Relaxed structures: LiCo6P4

Biaxial strain was applied to LiCo6P4 in the (11-20) plane. Positive strain is tensile. Indices refer to the conventional cell of the ordered crystal (P-6m2). The atoms and the rest of the lattice relaxed, so that the only stress is the imposed one.

LiCo6P4 (P-6m2), -1% biaxial strain in the (11-20) plane, relaxed in PBE (VASP):
{"group": "Amm2", "cell": {"a": 3.297, "b": 6.584, "c": 11.205}, "sites": [["Co", "2a", 0, 0, 0.536], ["Co", "2b", 0.5, 0, 0.1991], ["Co", "4d", 0, 0.1956, 0.7322], ["Co", "4e", 0.5, 0.2005, 0.3997], ["Li", "2a", 0, 0, 0.0003], ["P", "2a", 0, 0, 0.3332], ["P", "2b", 0.5, 0, 0.8172], ["P", "4e", 0.5, 0.2248, 0.5918]]}

LiCo6P4 (P-6m2), -2% biaxial strain in the (11-20) plane, relaxed in PBE (VASP):
{"group": "Amm2", "cell": {"a": 3.263, "b": 6.638, "c": 11.092}, "sites": [["Co", "2a", 0, 0, 0.5361], ["Co", "2b", 0.5, 0, 0.1982], ["Co", "4d", 0, 0.1952, 0.7325], ["Co", "4e", 0.5, 0.2011, 0.3995], ["Li", "2a", 0, 0, 0.0004], ["P", "2a", 0, 0, 0.3331], ["P", "2b", 0.5, 0, 0.8177], ["P", "4e", 0.5, 0.2248, 0.592]]}

LiCo6P4 (P-6m2), -3% biaxial strain in the (11-20) plane, relaxed in PBE (VASP):
{"group": "Amm2", "cell": {"a": 3.23, "b": 6.695, "c": 10.979}, "sites": [["Co", "2a", 0, 0, 0.5362], ["Co", "2b", 0.5, 0, 0.1971], ["Co", "4d", 0, 0.1949, 0.7329], ["Co", "4e", 0.5, 0.2019, 0.3992], ["Li", "2a", 0, 0, 0.0005], ["P", "2a", 0, 0, 0.333], ["P", "2b", 0.5, 0, 0.818], ["P", "4e", 0.5, 0.2248, 0.5921]]}

LiCo6P4 (P-6m2), -3% biaxial strain in the (11-20) plane, other dimensions held, relaxed in PBE (VASP):
{"group": "Amm2", "cell": {"a": 3.23, "b": 6.535, "c": 10.979}, "sites": [["Co", "2a", 0, 0, 0.536], ["Co", "2b", 0.5, 0, 0.1978], ["Co", "4d", 0, 0.1956, 0.7326], ["Co", "4e", 0.5, 0.2015, 0.3997], ["Li", "2a", 0, 0, 0.0004], ["P", "2a", 0, 0, 0.3329], ["P", "2b", 0.5, 0, 0.8179], ["P", "4e", 0.5, 0.225, 0.5919]]}
